Relaxed structures: Ga4AlAs5

In Ga4AlAs5, every As atom was replaced by N, P or Sb. Each began in the structure of Ga4AlAs5, and the atoms and the lattice relaxed within its symmetry.

Ga4AlAs5 (I-4), relaxed in PBEsol (VASP):
{"group": "I-4", "cell": {"a": 8.961, "c": 5.667}, "sites": [["Al", "2c", 0, 0.5, 0.25], ["As", "2b", 0, 0, 0.5], ["As", "8g", 0.1001, 0.7002, 0.9993], ["Ga", "8g", 0.1, 0.1997, 0.7502]]}

Ga4AlP5 (I-4), relaxed in PBEsol (VASP):
{"group": "I-4", "cell": {"a": 8.609, "c": 5.445}, "sites": [["Al", "2c", 0, 0.5, 0.25], ["Ga", "8g", 0.1, 0.1996, 0.7501], ["P", "2b", 0, 0, 0.5], ["P", "8g", 0.1002, 0.7004, 0.9991]]}

Ga4AlP5 (I-4), held on the lattice of Ga4AlAs5, relaxed in PBEsol (VASP):
{"group": "I-4", "cell": {"a": 8.959, "c": 5.669}, "sites": [["Al", "2c", 0, 0.5, 0.25], ["Ga", "8g", 0.1, 0.1998, 0.7502], ["P", "2b", 0, 0, 0.5], ["P", "8g", 0.1001, 0.7001, 0.9996]]}
